Computed properties of YTaCo4B4 (P4/mmm)

The starting structure is a calculated one, made by putting other elements into a structure from the Materials Project or the Crystallography Open Database and relaxing it with the learned potential PET-OMat.

How was it computed?
r2SCAN: meta-GGA DFT (our DFT code), gave the structure
PBEsol: plane-wave DFT (our DFT code), relaxed for itself

Computing times, on virtual CPUs of a shared Intel Xeon server
Method | k-points | One run
r2SCAN (our DFT code) | 9×9×4 | 2.3 min on 1 CPU
PBEsol (our DFT code) | 9×9×4 | 45 s on 1 CPU
TPSS (Quantum ESPRESSO) | 9×9×4 | not given
MS1 (VASP) | 9×9×4 | not given
HSE06 (our DFT code) | 9×9×4 | 1.9 min on 6 CPUs
One run is the wall time to compute the 10-atom cell from scratch, at fixed geometry with those k-points, plus any analysis of its bands, orbitals and charges, which differs between methods.

The properties listed below are for a state with no moment on Co. The resistivity is only the part that phonons cause in a perfect, ordered crystal, by the Boltzmann equation with harmonic phonons and no thermal expansion. In tests, half of 74 compounds measured 1.1 to 2 times r2SCAN's value, or 1.2 to 2.1 times PBEsol's, in part from their defects. A quarter measured more, carbides often several times as much, and a few about a third less than was computed. Spin-orbit coupling is left out, and can matter with Ta: in tests with Ta, W, Re, Ir and Pt, leaving it out put the resistivity 4 to 36% low. The mean over directions is the inverse of the mean conductivity, and is near a polycrystal's value.

Where are the atoms?
{"space_group": "P4/mmm (No. 123)", "abc_angstrom": [3.448, 3.448, 8.887], "angles": [90, 90, 90], "sites": [["B", "2g", 0, 0, 0.3951], ["B", "2h", 0.5, 0.5, 0.1608], ["Co", "4i", 0, 0.5, 0.2694], ["Y", "1a", 0, 0, 0], ["Ta", "1d", 0.5, 0.5, 0.5]]}

What does the calculation predict?
Formation energy (eV/atom): r2SCAN gives −0.489, PBEsol gives −0.594
Volume per atom (Å³): r2SCAN gives 10.56, PBEsol gives 10.37
Resistivity from phonons at 300 K (mean over directions), in μΩ cm: r2SCAN gives 26.3, PBEsol gives 26.1
Bulk modulus (GPa): PBEsol gives 202

It has no band gap in r2SCAN. It has none in HSE06 either.

What is known of its stability?
At 0 K, r2SCAN finds no imaginary vibration in a supercell of 320 atoms.